Relaxed structures: CuGaO2

In CuGaO2 at 2.5 GPa, every Ga atom was replaced by Al, Sc or In. Each began in the structure of CuGaO2, and the atoms and the lattice relaxed at 2.5 GPa within its symmetry.

CuGaO2 (Cmc21), at 2.5 GPa, relaxed in PBEsol (VASP):
{"group": "Cmc2_1", "cell": {"a": 3.15, "b": 5.83, "c": 9.748}, "sites": [["Cu", "4a", 0, 0.2327, 0.2047], ["Ga", "4a", 0, 0.0532, 0.964], ["O", "4a", 0, 0.0703, 0.7772], ["O", "4a", 0, 0.3817, 0.0125]]}

CuGaO2 (Cmc21), at 2.5 GPa, relaxed in revTPSS (VASP):
{"group": "Cmc2_1", "cell": {"a": 3.14, "b": 5.923, "c": 9.743}, "sites": [["Cu", "4a", 0, 0.2267, 0.2036], ["Ga", "4a", 0, 0.0535, 0.9657], ["O", "4a", 0, 0.0739, 0.7774], ["O", "4a", 0, 0.3803, 0.0117]]}

CuGaO2 (Cmc21), at 2.5 GPa, relaxed in PBE (CP2K):
{"group": "Cmc2_1", "cell": {"a": 3.223, "b": 5.9, "c": 9.982}, "sites": [["Cu", "4a", 0, 0.2332, 0.2052], ["Ga", "4a", 0, 0.0574, 0.9634], ["O", "4a", 0, 0.0717, 0.778], ["O", "4a", 0, 0.3867, 0.0118]]}

CuAlO2 (Cmc21), at 2.5 GPa, relaxed in PBEsol (VASP):
{"group": "Cmc2_1", "cell": {"a": 3.045, "b": 5.631, "c": 9.781}, "sites": [["Al", "4a", 0, 0.0456, 0.9634], ["Cu", "4a", 0, 0.2373, 0.2018], ["O", "4a", 0, 0.0629, 0.7869], ["O", "4a", 0, 0.3733, 0.0064]]}

CuAlO2 (Cmc21), at 2.5 GPa, relaxed in revTPSS (VASP):
{"group": "Cmc2_1", "cell": {"a": 3.031, "b": 5.617, "c": 9.987}, "sites": [["Al", "4a", 0, 0.0436, 0.9625], ["Cu", "4a", 0, 0.2358, 0.1995], ["O", "4a", 0, 0.063, 0.7904], ["O", "4a", 0, 0.371, 0.0061]]}

CuAlO2 (Cmc21), at 2.5 GPa, relaxed in PBE (CP2K):
{"group": "Cmc2_1", "cell": {"a": 3.077, "b": 5.669, "c": 10.025}, "sites": [["Al", "4a", 0, 0.0474, 0.9627], ["Cu", "4a", 0, 0.2334, 0.2002], ["O", "4a", 0, 0.0643, 0.7904], ["O", "4a", 0, 0.3754, 0.0052]]}

CuScO2 (P63mc), at 2.5 GPa, relaxed in PBEsol (VASP):
{"group": "P6_3mc", "cell": {"a": 3.526, "c": 8.568}, "sites": [["Cu", "2b", "1/3", "2/3", 0.2634], ["O", "2a", 0, 0, 0.2565], ["O", "2b", "1/3", "2/3", 0.5053], ["Sc", "2a", 0, 0, 0.0164]]}

CuScO2 (P63mc), at 2.5 GPa, relaxed in revTPSS (VASP):
{"group": "P6_3mc", "cell": {"a": 3.564, "c": 8.582}, "sites": [["Cu", "2b", "1/3", "2/3", 0.2611], ["O", "2a", 0, 0, 0.2581], ["O", "2b", "1/3", "2/3", 0.5073], ["Sc", "2a", 0, 0, 0.015]]}

CuScO2 (P63mc), at 2.5 GPa, relaxed in PBE (CP2K):
{"group": "P6_3mc", "cell": {"a": 3.567, "c": 8.709}, "sites": [["Cu", "2b", "1/3", "2/3", 0.261], ["O", "2a", 0, 0, 0.2567], ["O", "2b", "1/3", "2/3", 0.5044], ["Sc", "2a", 0, 0, 0.0195]]}

CuInO2 (Cmc21), at 2.5 GPa, relaxed in PBEsol (VASP):
{"group": "Cmc2_1", "cell": {"a": 3.352, "b": 6.202, "c": 9.841}, "sites": [["Cu", "4a", 0, 0.3469, 0.2356], ["In", "4a", 0, 0.0262, 0.9567], ["O", "4a", 0, 0.0358, 0.2435], ["O", "4a", 0, 0.3493, 0.0226]]}

CuInO2 (Cmc21), at 2.5 GPa, relaxed in revTPSS (VASP):
{"group": "Cmc2_1", "cell": {"a": 3.516, "b": 6.391, "c": 9.103}, "sites": [["Cu", "4a", 0, 0.3336, 0.2424], ["In", "4a", 0, 0.0108, 0.9733], ["O", "4a", 0, 0.0168, 0.2335], ["O", "4a", 0, 0.3367, 0.0092]]}

CuInO2 (Cmc21), at 2.5 GPa, relaxed in PBE (CP2K):
{"group": "Cmc2_1", "cell": {"a": 3.423, "b": 6.23, "c": 10.282}, "sites": [["Cu", "4a", 0, 0.3444, 0.2347], ["In", "4a", 0, 0.0202, 0.9541], ["O", "4a", 0, 0.0285, 0.247], ["O", "4a", 0, 0.3459, 0.0226]]}
